Pt2CoNiGa3Al3 (Pm)

Pt2CoNiGa3Al3 was built from Pt2Ni2Ga3Al3 (Pm; itself made from Ni2Ga3 by substitution) by replacing 50% of the Ni by Co in an ordered pattern.

Method
Structure relaxed by PBE in the program VASP. Relaxed separately: the machine-learned potential PET-OMat-S and LDA (our DFT code).

Computing times, on virtual CPUs of a shared Intel Xeon (Granite Rapids) server
Method | k-points | One run
PBE (VASP) | 7×8×5 | not given
LDA (our DFT code) | 7×8×5 | 80 s on 1 CPU
r2SCAN (our DFT code) | 7×8×5 | 6.7 min on 4 CPUs
PET-OMat-S | n/a | 1.2 s on 1 CPU
One run is the wall time to compute the 10-atom cell from scratch, at fixed geometry with those k-points, plus any analysis of its bands, orbitals and charges, which differs between methods.

The density of states is a broadened average over interpolated bands, and can be 20% or more from the value at the Fermi level itself. The properties listed below are for a state with no moment on Co or Ni.

Structure
The crystal is monoclinic (Pm). Its primitive cell in extended XYZ format, in Å:
10
Lattice="0 5.1091 0.0002 4.1402 0 0 0 0.0061 -7.208" pbc="T T T"
Al 0 3.261 -2.409
Al 2.07 1.779 -1.198
Al 2.07 0.084 -3.615
Co 2.07 0.732 -6.025
Ni 0 0.801 -2.383
Ga 2.07 3.183 -6.019
Ga 0 1.782 -4.778
Ga 0 0.245 -7.199
Pt 0 4.313 -4.77
Pt 2.07 4.29 -1.247

Stability
At 0 K, PET-OMat-S finds no imaginary vibration in a supercell of 40 atoms. Its PBE energy of mixing from Pt2Ni2Ga3Al3 and Pt2Co2Ga3Al3 in the Pm structure is −5 meV/atom.

Properties
Property | PBE | PET-OMat-S | LDA
Formation energy (eV/atom) | −0.609 | −0.604 | −0.656
Volume per atom (Å³) | 15.25 | 15.24 | 14.31
Bulk modulus (GPa) | n/a | 132 | n/a
Density of states within 0.4 eV of E_F (states/eV per atom) | 0.34 | n/a | 0.32

It has no band gap in PBE.